Computed properties of Hf4Fe4Co2Rh2AlIn3 (Fmm2)

Hf4Fe4Co2Rh2AlIn3 was modelled from Hf2Fe2IrRhAl2 (P-4m2) by replacing 75% of the Al by In in an ordered pattern, then replacing Ir by Co.

The DFT code relaxed the cell in r2SCAN, with the DFT code's soft PAW datasets, plane waves to 500 eV, Gaussian smearing of 0.1 eV. A copy was also relaxed with PBEsol, the machine-learned potential PET-OMat-S and the hybrid HSE06.

Computing times, on virtual CPUs of a shared AMD EPYC server
Method | k-points | One run
r2SCAN | 5×5×5 | 2.8 min on 1 CPU
PBEsol | 5×5×5 | 1.7 min on 1 CPU
r2SCAN (second run) | 5×5×5 | 2 min on 1 CPU
HSE12s | 5×5×5 | 2.6 min on 8 CPUs
HSE06 | 5×5×5 | 99 s on 8 CPUs
PET-OMat-S | n/a | under 1 s on 1 CPU
PBEsol+DMFT (w2dynamics) | 6×6×6 | not given
One run is the wall time to compute the 16-atom cell from scratch, at fixed geometry with those k-points, plus any analysis of its bands, orbitals and charges, which differs between methods. DMFT's k-points and times are for primitive cells, which can have fewer atoms, and one run covers its bands and all the iterations of its loop.

The properties listed below are for a state with no moment on Co or Fe. The density of states is a broadened average over interpolated bands, and can be 20% or more from the value at the Fermi level itself.

Orthorhombic, Fmm2 (No. 42), with a = 8.752 Å, b = 8.781 Å, c = 12.411 Å
In 8b (1/4, 1/4, 0.1223), 4a (0, 0, 0.3777)
Al 4a (0, 0, 0.8774)
Fe 8c (0, 0.256, 0.2529), 8d (0.258, 0, 0.4975)
Rh 8d (0.257, 0, 0.2530)
Hf 8b (1/4, 1/4, 0.3773), 4a (0, 0, 0.6216), 4a (0, 0, 0.1236)
Co 8c (0, 0.258, 0.4968)

Method | Formation energy (eV/atom) | Volume per atom (Å³) | Bulk modulus (GPa) | Density of states within 0.4 eV of E_F (states/eV per atom)
r2SCAN | −0.284 | 14.90 | n/a | 0.33
PBEsol | −0.396 | 14.66 | n/a | 0.52
PET-OMat-S | −0.363 | 15.21 | 161 | n/a
HSE06 | −0.199 | 14.90 | n/a | n/a

It has no band gap in r2SCAN, and the states at the Fermi level are mainly Fe d and Co d. Dynamical mean-field theory (PBEsol+DMFT in w2dynamics; U = 7.3 eV and J = 0.88 eV on Co d; U = 6.6 eV and J = 0.82 eV on Fe d; U = 4.5 eV and J = 0.67 eV on Rh d) describes the paramagnet at 600 K. Such results depend on U and J. The paramagnet is a Fermi liquid. It has a mass enhancement of 1.6 and no large unscreened d moment.

At 0 K, PET-OMat-S finds no imaginary vibration in a supercell of 64 atoms.